Cubic NaLi3I4 from first principles

NaLi3I4 was built from NaI (Fm-3m) by replacing 75% of the Na by Li in an ordered pattern.

How was it computed?
VASP relaxed the cell in PBEsol, with PBE PAW potentials (Li_sv, Na_pv, I), a 520 eV cutoff, Gaussian smearing of 0.02 eV. That geometry also served for the hybrid HSE06@PBE (GPAW). A copy was also relaxed with the machine-learned potential PET-OMAD-S.

Computing times, on virtual CPUs of a shared server
Method | k-points | One run
PBEsol (VASP) | 4×4×4 | not given
rSCAN (GPAW) | 4×4×4 | 42 s on 2 CPUs
HSE06@PBE (GPAW) | 2×2×2 | 16 s on 2 CPUs
PET-OMAD-S | n/a | under 1 s on 1 CPU
One run is the wall time to compute the 8-atom cell from scratch, at fixed geometry with those k-points, plus any analysis of its bands, orbitals and charges, which differs between methods.

Spin-orbit coupling is left out of the properties listed below, though the crystal holds I.

Where are the atoms?
data_NaLi3I4
_symmetry_space_group_name_H-M 'Pm-3m'
_symmetry_Int_Tables_number 221
_cell_length_a 6.054
_cell_length_b 6.054
_cell_length_c 6.054
_cell_angle_alpha 90
_cell_angle_beta 90
_cell_angle_gamma 90
loop_
_atom_site_label
_atom_site_fract_x
_atom_site_fract_y
_atom_site_fract_z
Li1 0 0 0.5
Na1 0.5 0.5 0.5
I1 0 0.5 0.5
I2 0 0 0

What does the calculation predict?
Band gap (eV): PBEsol gives 4.04, HSE06@PBE gives 5.10
Volume per atom (Å³): PBEsol gives 27.74, PET-OMAD-S gives 27.68
Mean static permittivity: PBEsol gives 17.9
Bulk modulus (GPa): PBEsol gives 21, PET-OMAD-S gives 20
Harmonic-mean electron mass (m_e): PBEsol gives 0.286
Mean electronic permittivity: PBEsol gives 4.05

In PBEsol the gap is direct in this ordered cell; the valence edge is mainly I p; the conduction edge is mainly I s and Li s. PBE in the program Quantum ESPRESSO disagrees on the mean static permittivity, giving 55.2.

What is known of its stability?
At 0 K, PBEsol finds no imaginary vibration at the zone centre. Its PBEsol energy of mixing from NaI and LiI in the Fm-3m structure is +22 meV/atom.